Computed properties of Rh2CoCu2Al5 (Amm2)

The starting structure is that of AlCu (Pm-3m), with 2/5 of the Cu replaced by Rh and 1/5 of the Cu replaced by Co in one ordered arrangement.

We optimised the atoms and lattice with plane-wave PBEsol, keeping the symmetry. We then ran the hybrid HSE06 on the result. For comparison we relaxed it with the machine-learned potential MACE-MPA-0 and r2SCAN.

Computing times, on virtual CPUs of a shared AMD EPYC server
Method | k-points | One run
PBEsol | 10×7×7 | 86 s on 2 CPUs
r2SCAN | 10×7×7 | 1.7 min on 2 CPUs
HSE06 | 10×7×7 | 1.8 min on 16 CPUs
MACE-MPA-0 | n/a | under 1 s on 1 CPU
One run is the wall time to compute the 10-atom cell from scratch, at fixed geometry with those k-points, plus any analysis of its bands, orbitals and charges, which differs between methods.

HSE06 tends to make a metal's bands too wide and its moments too large, so a GGA is often nearer to measurement. The density of states is a broadened average over interpolated bands, and can be 20% or more from the value at the Fermi level itself. The spins were started parallel, and another order may lie lower.

The crystal is orthorhombic (Amm2). Its primitive cell in extended XYZ format, in Å:
10
Lattice="-2.9166 0 0 0 4.1699 0 0 -2.0849 -10.456" pbc="T T T"
Al 0 2.085 -10.425
Al 0 0 -8.391
Al 0 2.085 -6.173
Al 0 0 -4.175
Al 0 2.085 -2.212
Co -1.458 2.085 -4.21
Cu -1.458 0 -6.252
Cu -1.458 2.085 -0.079
Rh -1.458 2.085 -8.287
Rh -1.458 0 -2.076

At 0 K, PBEsol finds no imaginary vibration at the zone centre.

Property | Method and value
Formation energy (eV/atom) | PBEsol gives −0.633, MACE-MPA-0 gives −0.653
Spin moment per atom (μB) | PBEsol gives 0.02, HSE06 gives 0.12, r2SCAN gives 0.09
Volume per atom (Å³) | PBEsol gives 12.72, MACE-MPA-0 gives 13.02
Bulk modulus (GPa) | PBEsol gives 172, MACE-MPA-0 gives 169
Density of states at E_F (states/eV per atom) | PBEsol gives 0.42, HSE06 gives 0.25, r2SCAN gives 0.32
Shear modulus (GPa) | PBEsol gives 62, MACE-MPA-0 gives 66

It has no band gap in PBEsol. It has none in HSE06 either.